Relaxed structures: MgMnO2

In MgMnO2, every Mn atom was replaced by Co, Cu or Hg. Each began in the structure of MgMnO2, and the atoms and the lattice relaxed within its symmetry.

MgMnO2 (P3m1), spin-polarized, not the ground state, relaxed in PBE (VASP):
{"group": "P3m1", "cell": {"a": 3.347, "c": 5.34}, "sites": [["Mg", "1a", 0, 0, 0.9966], ["Mn", "1b", "1/3", "2/3", 0.5045], ["O", "1a", 0, 0, 0.3697], ["O", "1b", "1/3", "2/3", 0.8899]]}

MgCuO2 (P-6m2), spin-polarized, unstable to distortion according to a learned potential, relaxed in PBE (VASP):
{"group": "P-6m2", "cell": {"a": 3.533, "c": 4.153}, "sites": [["Cu", "1a", 0, 0, 0], ["Mg", "1f", "2/3", "1/3", 0.5], ["O", "1b", 0, 0, 0.5], ["O", "1e", "2/3", "1/3", 0]]}

MgCoO2 (P3m1), held on the lattice of MgMnO2, spin-polarized, relaxed in PBE (VASP):
{"group": "P3m1", "cell": {"a": 3.346, "c": 5.341}, "sites": [["Co", "1b", "1/3", "2/3", 0.5033], ["Mg", "1a", 0, 0, 0.9942], ["O", "1a", 0, 0, 0.3797], ["O", "1b", "1/3", "2/3", 0.8833]]}
